Relaxed structures: TaNb2Mn3

In TaNb2Mn3, every Ta atom was replaced by Sc, V or Hf. Each began in the structure of TaNb2Mn3, and the atoms and the lattice relaxed within its symmetry.

TaNb2Mn3 (P4/mmm), relaxed in LDA (GPAW):
{"group": "P4/mmm", "cell": {"a": 2.999, "c": 9.008}, "sites": [["Mn", "1d", 0.5, 0.5, 0.5], ["Mn", "2h", 0.5, 0.5, 0.1666], ["Nb", "2g", 0, 0, 0.3334], ["Ta", "1a", 0, 0, 0]]}

TaNb2Mn3 (P4/mmm), relaxed in MS-PBEl (VASP):
{"group": "P4/mmm", "cell": {"a": 3.035, "c": 9.171}, "sites": [["Mn", "1d", 0.5, 0.5, 0.5], ["Mn", "2h", 0.5, 0.5, 0.1687], ["Nb", "2g", 0, 0, 0.3337], ["Ta", "1a", 0, 0, 0]]}

TaNb2Mn3 (P4/mmm), relaxed in HSEsol (our DFT code):
{"group": "P4/mmm", "cell": {"a": 3.021, "c": 9.059}, "sites": [["Mn", "1d", 0.5, 0.5, 0.5], ["Mn", "2h", 0.5, 0.5, 0.1667], ["Nb", "2g", 0, 0, 0.3334], ["Ta", "1a", 0, 0, 0]]}

TaNb2Mn3 (P4/mmm), relaxed in HSE06 (our DFT code):
{"group": "P4/mmm", "cell": {"a": 3.045, "c": 9.128}, "sites": [["Mn", "1d", 0.5, 0.5, 0.5], ["Mn", "2h", 0.5, 0.5, 0.1668], ["Nb", "2g", 0, 0, 0.3334], ["Ta", "1a", 0, 0, 0]]}

ScNb2Mn3 (P4/mmm), spin-polarized, relaxed in PBEsol (our DFT code):
{"group": "P4/mmm", "cell": {"a": 3.047, "c": 9.246}, "sites": [["Mn", "1d", 0.5, 0.5, 0.5], ["Mn", "2h", 0.5, 0.5, 0.1845], ["Nb", "2g", 0, 0, 0.3335], ["Sc", "1a", 0, 0, 0]]}

ScNb2Mn3 (P4/mmm), spin-polarized, relaxed in MS-PBEl (VASP) (doubtful):
{"group": "P4/mmm", "cell": {"a": 3.096, "c": 10.04}, "sites": [["Mn", "1d", 0.5, 0.5, 0.5], ["Mn", "2h", 0.5, 0.5, 0.1973], ["Nb", "2g", 0, 0, 0.3487], ["Sc", "1a", 0, 0, 0]]}

ScNb2Mn3 (P4/mmm), spin-polarized, relaxed in HSE06 (our DFT code):
{"group": "P4/mmm", "cell": {"a": 3.389, "c": 9.633}, "sites": [["Mn", "1d", 0.5, 0.5, 0.5], ["Mn", "2h", 0.5, 0.5, 0.2011], ["Nb", "2g", 0, 0, 0.3316], ["Sc", "1a", 0, 0, 0]]}

VNb2Mn3 (P4/mmm), relaxed in PBEsol (our DFT code):
{"group": "P4/mmm", "cell": {"a": 2.966, "c": 8.922}, "sites": [["Mn", "1d", 0.5, 0.5, 0.5], ["Mn", "2h", 0.5, 0.5, 0.1553], ["Nb", "2g", 0, 0, 0.3282], ["V", "1a", 0, 0, 0]]}

VNb2Mn3 (P4/mmm), relaxed in MS-PBEl (VASP):
{"group": "P4/mmm", "cell": {"a": 2.991, "c": 8.965}, "sites": [["Mn", "1d", 0.5, 0.5, 0.5], ["Mn", "2h", 0.5, 0.5, 0.1553], ["Nb", "2g", 0, 0, 0.3283], ["V", "1a", 0, 0, 0]]}

VNb2Mn3 (P4/mmm), relaxed in HSE06 (our DFT code):
{"group": "P4/mmm", "cell": {"a": 2.983, "c": 8.94}, "sites": [["Mn", "1d", 0.5, 0.5, 0.5], ["Mn", "2h", 0.5, 0.5, 0.1559], ["Nb", "2g", 0, 0, 0.3284], ["V", "1a", 0, 0, 0]]}

HfNb2Mn3 (P4/mmm), spin-polarized, relaxed in r2SCAN (our DFT code):
{"group": "P4/mmm", "cell": {"a": 3.077, "c": 9.265}, "sites": [["Hf", "1a", 0, 0, 0], ["Mn", "1d", 0.5, 0.5, 0.5], ["Mn", "2h", 0.5, 0.5, 0.1775], ["Nb", "2g", 0, 0, 0.3344]]}

HfNb2Mn3 (P4/mmm), spin-polarized, relaxed in PBEsol (our DFT code):
{"group": "P4/mmm", "cell": {"a": 3.052, "c": 9.191}, "sites": [["Hf", "1a", 0, 0, 0], ["Mn", "1d", 0.5, 0.5, 0.5], ["Mn", "2h", 0.5, 0.5, 0.1771], ["Nb", "2g", 0, 0, 0.3346]]}

HfNb2Mn3 (P4/mmm), spin-polarized, relaxed in LDA (GPAW):
{"group": "P4/mmm", "cell": {"a": 3.024, "c": 9.107}, "sites": [["Hf", "1a", 0, 0, 0], ["Mn", "1d", 0.5, 0.5, 0.5], ["Mn", "2h", 0.5, 0.5, 0.1768], ["Nb", "2g", 0, 0, 0.3346]]}

HfNb2Mn3 (P4/mmm), spin-polarized, relaxed in MS-PBEl (VASP):
{"group": "P4/mmm", "cell": {"a": 3.059, "c": 9.283}, "sites": [["Hf", "1a", 0, 0, 0], ["Mn", "1d", 0.5, 0.5, 0.5], ["Mn", "2h", 0.5, 0.5, 0.1795], ["Nb", "2g", 0, 0, 0.3351]]}

VNb2Mn3 (P4/mmm), held on the lattice of TaNb2Mn3, relaxed in r2SCAN (our DFT code):
{"group": "P4/mmm", "cell": {"a": 3.049, "c": 9.146}, "sites": [["Mn", "1d", 0.5, 0.5, 0.5], ["Mn", "2h", 0.5, 0.5, 0.1562], ["Nb", "2g", 0, 0, 0.3284], ["V", "1a", 0, 0, 0]]}

VNb2Mn3 (P4/mmm), held on the lattice of TaNb2Mn3, relaxed in PBEsol (our DFT code):
{"group": "P4/mmm", "cell": {"a": 3.025, "c": 9.09}, "sites": [["Mn", "1d", 0.5, 0.5, 0.5], ["Mn", "2h", 0.5, 0.5, 0.1559], ["Nb", "2g", 0, 0, 0.3284], ["V", "1a", 0, 0, 0]]}

VNb2Mn3 (P4/mmm), held on the lattice of TaNb2Mn3, relaxed in MS-PBEl (VASP):
{"group": "P4/mmm", "cell": {"a": 3.035, "c": 9.17}, "sites": [["Mn", "1d", 0.5, 0.5, 0.5], ["Mn", "2h", 0.5, 0.5, 0.1587], ["Nb", "2g", 0, 0, 0.3291], ["V", "1a", 0, 0, 0]]}

VNb2Mn3 (P4/mmm), held on the lattice of TaNb2Mn3, relaxed in HSE06 (our DFT code):
{"group": "P4/mmm", "cell": {"a": 3.045, "c": 9.128}, "sites": [["Mn", "1d", 0.5, 0.5, 0.5], ["Mn", "2h", 0.5, 0.5, 0.1563], ["Nb", "2g", 0, 0, 0.3285], ["V", "1a", 0, 0, 0]]}
